Relaxed structures: MnV2O6

In MnV2O6, every V atom was replaced by Nb or Ta. Each began in the structure of MnV2O6, and the atoms and the lattice relaxed within its symmetry.

MnV2O6 (C2/m), spin-polarized, relaxed in r2SCAN:
{"group": "C2/m", "cell": {"a": 9.31, "b": 3.491, "c": 6.691, "beta": 112.62}, "sites": [["Mn", "2a", 0, 0, 0], ["O", "4i", 0.0342, 0, 0.7178], ["O", "4i", 0.1535, 0.5, 0.1134], ["O", "4i", 0.1932, 0.5, 0.5652], ["V", "4i", 0.1903, 0, 0.6511]]}

MnV2O6 (C2/m), spin-polarized, relaxed in r2SCAN+rVV10:
{"group": "C2/m", "cell": {"a": 9.259, "b": 3.492, "c": 6.616, "beta": 113.54}, "sites": [["Mn", "2a", 0, 0, 0], ["O", "4i", 0.0288, 0, 0.7131], ["O", "4i", 0.1547, 0.5, 0.1109], ["O", "4i", 0.192, 0.5, 0.5641], ["V", "4i", 0.1866, 0, 0.6471]]}

MnNb2O6 (C2/m), spin-polarized, relaxed in PBEsol:
{"group": "C2/m", "cell": {"a": 9.854, "b": 3.756, "c": 6.678, "beta": 115.28}, "sites": [["Mn", "2a", 0, 0, 0], ["Nb", "4i", 0.1817, 0, 0.6429], ["O", "4i", 0.0158, 0, 0.7073], ["O", "4i", 0.1523, 0.5, 0.0968], ["O", "4i", 0.1964, 0.5, 0.5667]]}

MnNb2O6 (C2/m), spin-polarized, relaxed in r2SCAN+rVV10:
{"group": "C2/m", "cell": {"a": 9.854, "b": 3.758, "c": 6.713, "beta": 115.23}, "sites": [["Mn", "2a", 0, 0, 0], ["Nb", "4i", 0.1821, 0, 0.6444], ["O", "4i", 0.0154, 0, 0.7049], ["O", "4i", 0.1537, 0.5, 0.0956], ["O", "4i", 0.197, 0.5, 0.5679]]}

MnTa2O6 (C2/m), spin-polarized, relaxed in r2SCAN:
{"group": "C2/m", "cell": {"a": 9.883, "b": 3.774, "c": 6.768, "beta": 115.56}, "sites": [["Mn", "2a", 0, 0, 0], ["O", "4i", 0.0147, 0, 0.7016], ["O", "4i", 0.1549, 0.5, 0.0997], ["O", "4i", 0.1979, 0.5, 0.5674], ["Ta", "4i", 0.1809, 0, 0.6388]]}

MnTa2O6 (C2/m), spin-polarized, relaxed in PBEsol:
{"group": "C2/m", "cell": {"a": 9.86, "b": 3.768, "c": 6.705, "beta": 115.62}, "sites": [["Mn", "2a", 0, 0, 0], ["O", "4i", 0.014, 0, 0.7035], ["O", "4i", 0.1533, 0.5, 0.0969], ["O", "4i", 0.1975, 0.5, 0.5667], ["Ta", "4i", 0.1807, 0, 0.639]]}

MnTa2O6 (C2/m), spin-polarized, relaxed in r2SCAN+rVV10:
{"group": "C2/m", "cell": {"a": 9.846, "b": 3.765, "c": 6.725, "beta": 115.57}, "sites": [["Mn", "2a", 0, 0, 0], ["O", "4i", 0.0135, 0, 0.7013], ["O", "4i", 0.1547, 0.5, 0.0961], ["O", "4i", 0.1978, 0.5, 0.5674], ["Ta", "4i", 0.181, 0, 0.6401]]}

MnTa2O6 (C2/m), held on the lattice of MnV2O6, spin-polarized, relaxed in r2SCAN:
{"group": "C2/m", "cell": {"a": 9.31, "b": 3.491, "c": 6.691, "beta": 112.62}, "sites": [["Mn", "2a", 0, 0, 0], ["O", "4i", 0.0002, 0, 0.3006], ["O", "4i", 0.1573, 0.5, 0.0782], ["O", "4i", 0.1867, 0.5, 0.553], ["Ta", "4i", 0.1824, 0, 0.6588]]}

MnTa2O6 (C2/m), held on the lattice of MnV2O6, spin-polarized, relaxed in PBEsol:
{"group": "C2/m", "cell": {"a": 9.259, "b": 3.488, "c": 6.568, "beta": 113.27}, "sites": [["Mn", "2a", 0, 0, 0], ["O", "4i", 0.0025, 0, 0.3006], ["O", "4i", 0.1537, 0.5, 0.0679], ["O", "4i", 0.1867, 0.5, 0.5523], ["Ta", "4i", 0.1827, 0, 0.6609]]}

MnTa2O6 (C2/m), held on the lattice of MnV2O6, spin-polarized, relaxed in r2SCAN+rVV10:
{"group": "C2/m", "cell": {"a": 9.26, "b": 3.492, "c": 6.616, "beta": 113.54}, "sites": [["Mn", "2a", 0, 0, 0], ["O", "4i", 0.0016, 0, 0.3022], ["O", "4i", 0.1553, 0.5, 0.0697], ["O", "4i", 0.1879, 0.5, 0.5547], ["Ta", "4i", 0.1828, 0, 0.6599]]}
